Hexagonal PbCdSe2 from first principles

This crystal was built from PbHgSe2 (P63mc; itself made from InSe by substitution) by replacing Hg by Cd.

How was it computed?
Our DFT code relaxed the cell in rVV10, with our DFT code's soft PAW datasets, plane waves to 420 eV, Gaussian smearing of 0.02 eV. That geometry also served for the hybrid HSE06@PBE (GPAW) and GLLB-SC (GPAW).

Computing times, on virtual CPUs of a shared Intel Xeon (Granite Rapids) server
Method | k-points | One run
rVV10 (our DFT code) | 6×6×2 | not given
GLLB-SC (GPAW) | 6×6×2 | 75 s on 2 CPUs
HSE06@PBE (GPAW) | 4×4×1 | 72 s on 2 CPUs
One run is the wall time to compute the 8-atom cell from scratch, at fixed geometry with those k-points, plus any analysis of its bands, orbitals and charges, which differs between methods.

An atom moved by 0.9 Å as the cell relaxed, so its bonds may not be those that it was built with. Spin-orbit coupling is left out of the properties listed below, though the crystal holds Pb. In rVV10, the valence edge lies off the points of symmetry and was only roughly located, which at times puts the hole mass 10% or more off. The geometry comes from the rVV10 functional, which tends to make lattice constants too large, by up to about 3%.

Where are the atoms?
The crystal is hexagonal (P63mc). Its primitive cell in extended XYZ format, in Å:
8
Lattice="4.2841 0 0 -2.142 3.7101 0 0 0 15.7718" pbc="T T T"
Se 0 2.473 9.114
Se 2.142 1.237 1.228
Se 2.142 1.237 5.324
Se 0 2.473 13.21
Cd 0 2.473 6.433
Cd 2.142 1.237 14.319
Pb 2.142 1.237 10.673
Pb 0 2.473 2.787

Cd has 4 Se at 2.68 to 2.71 Å; Pb has 3 Se at 2.92 Å.

What is known of its stability?
At 0 K, rVV10 finds no imaginary vibration at the zone centre.

What does the calculation predict?
Property | Method and value
Band gap (eV) | rVV10 gives 0.95, HSE06@PBE gives 1.79, GLLB-SC gives 2.15
Formation energy (eV/atom) | rVV10 gives −0.477
Volume per atom (Å³) | rVV10 gives 31.34
Harmonic-mean hole mass (m_e) | rVV10 gives 1.35
Highest TO phonon at Γ (cm⁻¹) | rVV10 gives 204

In rVV10 the gap is nearly direct; the valence edge is mainly Se p; the conduction edge is mainly Pb p and Cd s. In VASP, rVV10 gives a harmonic-mean hole mass of 1.16 m_e.